Relaxed structures: BaSrZr2O6

In BaSrZr2O6, every Ba atom was replaced by Ca or Pb. Each began in the structure of BaSrZr2O6, and the atoms and the lattice relaxed within its symmetry.

BaSrZr2O6 (P4/mmm), unstable to distortion according to a learned potential, relaxed in BLYP (VASP):
{"group": "P4/mmm", "cell": {"a": 4.242, "c": 8.485}, "sites": [["Ba", "1c", 0.5, 0.5, 0], ["O", "1a", 0, 0, 0], ["O", "1b", 0, 0, 0.5], ["O", "4i", 0, 0.5, 0.2565], ["Sr", "1d", 0.5, 0.5, 0.5], ["Zr", "2g", 0, 0, 0.2535]]}

CaSrZr2O6 (P4/mmm), unstable to distortion according to a learned potential, relaxed in BLYP (VASP):
{"group": "P4/mmm", "cell": {"a": 4.192, "c": 8.382}, "sites": [["Ca", "1c", 0.5, 0.5, 0], ["O", "1a", 0, 0, 0], ["O", "1b", 0, 0, 0.5], ["O", "4i", 0, 0.5, 0.2455], ["Sr", "1d", 0.5, 0.5, 0.5], ["Zr", "2g", 0, 0, 0.2474]]}

PbSrZr2O6 (P4/mmm), unstable to distortion according to a learned potential, relaxed in BLYP (VASP):
{"group": "P4/mmm", "cell": {"a": 4.218, "c": 8.44}, "sites": [["O", "1a", 0, 0, 0], ["O", "1b", 0, 0, 0.5], ["O", "4i", 0, 0.5, 0.2557], ["Pb", "1c", 0.5, 0.5, 0], ["Sr", "1d", 0.5, 0.5, 0.5], ["Zr", "2g", 0, 0, 0.2511]]}

PbSrZr2O6 (P4/mmm), held on the lattice of BaSrZr2O6, relaxed in r2SCAN (our DFT code):
{"group": "P4/mmm", "cell": {"a": 4.176, "c": 8.351}, "sites": [["O", "1a", 0, 0, 0], ["O", "1b", 0, 0, 0.5], ["O", "4i", 0, 0.5, 0.2555], ["Pb", "1c", 0.5, 0.5, 0], ["Sr", "1d", 0.5, 0.5, 0.5], ["Zr", "2g", 0, 0, 0.251]]}

PbSrZr2O6 (P4/mmm), held on the lattice of BaSrZr2O6, relaxed in PBEsol (our DFT code):
{"group": "P4/mmm", "cell": {"a": 4.155, "c": 8.309}, "sites": [["O", "1a", 0, 0, 0], ["O", "1b", 0, 0, 0.5], ["O", "4i", 0, 0.5, 0.2563], ["Pb", "1c", 0.5, 0.5, 0], ["Sr", "1d", 0.5, 0.5, 0.5], ["Zr", "2g", 0, 0, 0.251]]}

PbSrZr2O6 (P4/mmm), held on the lattice of BaSrZr2O6, relaxed in BLYP (VASP):
{"group": "P4/mmm", "cell": {"a": 4.243, "c": 8.485}, "sites": [["O", "1a", 0, 0, 0], ["O", "1b", 0, 0, 0.5], ["O", "4i", 0, 0.5, 0.2556], ["Pb", "1c", 0.5, 0.5, 0], ["Sr", "1d", 0.5, 0.5, 0.5], ["Zr", "2g", 0, 0, 0.2511]]}
